Relaxed structures: Co4Pt5Ni4

Films of Co4Pt5Ni4 were cut with (100) or (101) faces. Each has the bulk's composition, and bare surfaces. Indices refer to the conventional cell of the ordered crystal (I4/m). The in-plane lattice was held at the bulk's, and all atoms relaxed.

The (100) surface of Co4Pt5Ni4 (I4/m), 9.4 Å film, spin-polarized, relaxed in r2SCAN:
26
Lattice="3.7236 0 0 0 9.4209 0 0 0 22.1058" pbc="T T F"
Co 1.862 6.156 6.593
Pt 0 4.325 6.767
Co 1.862 2.418 7.251
Ni 0 0.589 7.784
Ni 1.862 8.45 8.121
Pt 0 6.754 8.197
Pt 1.862 4.697 8.684
Pt 0 2.727 9.038
Ni 1.862 1.048 9.424
Ni 0 8.708 9.81
Co 1.862 6.926 10.144
Pt 0 5.087 10.6
Co 1.862 3.218 10.882
Co 0 1.492 11.223
Pt 1.862 9.044 11.506
Co 0 7.205 11.962
Ni 1.862 5.424 12.295
Ni 0 3.662 12.682
Pt 1.862 1.983 13.068
Pt 0 0.014 13.422
Pt 1.862 7.378 13.909
Ni 0 5.681 13.985
Ni 1.862 4.122 14.322
Co 0 2.292 14.855
Pt 1.862 0.385 15.338
Co 0 7.975 15.512

The (100) surface of Co4Pt5Ni4 (I4/m), 9.4 Å film, spin-polarized, relaxed in PBEsol:
26
Lattice="3.6546 0 0 0 9.3948 0 0 0 22.1058" pbc="T T F"
Co 1.827 6.132 6.613
Pt 0 4.301 6.788
Co 1.827 2.401 7.33
Ni 0 0.639 7.814
Ni 1.827 8.411 8.119
Pt 0 6.715 8.185
Pt 1.827 4.7 8.68
Pt 0 2.751 9.063
Ni 1.827 1.058 9.447
Ni 0 8.653 9.799
Co 1.827 6.91 10.175
Pt 0 5.086 10.591
Co 1.827 3.215 10.914
Co 0 1.482 11.191
Pt 1.827 9.006 11.514
Co 0 7.182 11.931
Ni 1.827 5.439 12.307
Ni 0 3.639 12.659
Pt 1.827 1.947 13.043
Pt 0 9.392 13.426
Pt 1.827 7.377 13.921
Ni 0 5.681 13.987
Ni 1.827 4.059 14.292
Co 0 2.296 14.776
Pt 1.827 0.396 15.318
Co 0 7.96 15.493

The (101) surface of Co4Pt5Ni4 (I4/m), 10.2 Å film, spin-polarized, relaxed in r2SCAN:
39
Lattice="6.9168 -0.007 0 -0.4941 6.8991 0 0 0 22.9595" pbc="T T F"
Pt 4.897 5.648 6.524
Ni 2.977 2.729 6.858
Pt 0.611 6.301 7.06
Co 5.481 3.373 7.283
Co 3.449 0.175 7.447
Pt 5.985 0.968 7.797
Ni 1.126 3.945 7.826
Ni 3.381 4.691 8.238
Co 1.569 1.509 8.513
Co 5.969 5.283 8.825
Pt 3.92 2.291 9.034
Ni 1.483 5.917 9.381
Pt 6.588 2.955 9.602
Pt 3.898 6.596 9.872
Ni 2.069 3.643 10.16
Pt 0.102 0.366 10.439
Co 4.53 4.319 10.676
Co 2.429 1.169 10.922
Ni 0.1 4.881 11.265
Pt 4.967 1.81 11.48
Ni 2.422 5.646 11.694
Co 0.588 2.458 12.038
Co 4.909 6.201 12.284
Pt 2.914 3.262 12.52
Ni 0.453 6.884 12.8
Pt 5.541 3.924 13.087
Pt 3.346 0.666 13.357
Ni 1.039 4.609 13.579
Pt 6.013 1.33 13.926
Co 3.47 5.237 14.135
Co 1.447 2.119 14.446
Ni 6.058 5.829 14.721
Ni 1.396 6.582 15.134
Pt 3.948 2.653 15.163
Co 6.484 3.446 15.513
Co 4.452 0.248 15.676
Pt 1.911 4.226 15.9
Ni 0.04 0.899 16.101
Pt 4.542 4.872 16.435

The (101) surface of Co4Pt5Ni4 (I4/m), 10.2 Å film, spin-polarized, relaxed in PBEsol:
39
Lattice="6.8898 0.0003 0 -0.4849 6.8727 0 0 0 22.9595" pbc="T T F"
Pt 4.833 5.705 6.636
Ni 2.924 2.767 6.939
Pt 0.562 6.372 7.14
Co 5.37 3.47 7.421
Co 3.378 0.21 7.604
Pt 5.926 1.052 7.853
Ni 1.048 3.998 7.917
Ni 3.364 4.673 8.351
Co 1.532 1.572 8.567
Co 5.943 5.285 8.879
Pt 3.87 2.282 9.087
Ni 1.499 5.962 9.418
Pt 6.512 2.983 9.652
Pt 3.91 6.588 9.891
Ni 2.007 3.607 10.201
Pt 0.095 0.407 10.443
Co 4.482 4.311 10.697
Co 2.415 1.153 10.924
Ni 0.06 4.907 11.248
Pt 4.949 1.809 11.48
Ni 2.463 5.583 11.711
Co 0.594 2.464 12.035
Co 4.932 6.18 12.263
Pt 2.914 3.211 12.516
Ni 1.002 0.011 12.758
Pt 5.503 3.902 13.068
Pt 3.386 0.635 13.308
Ni 1.024 4.528 13.541
Pt 6.028 1.335 13.872
Co 3.471 5.205 14.08
Co 1.476 2.046 14.392
Ni 6.049 5.817 14.609
Ni 1.475 6.492 15.042
Pt 3.972 2.566 15.106
Co 6.52 3.408 15.355
Co 4.528 0.148 15.538
Pt 1.961 4.118 15.819
Ni 0.084 0.851 16.021
Pt 4.58 4.786 16.324
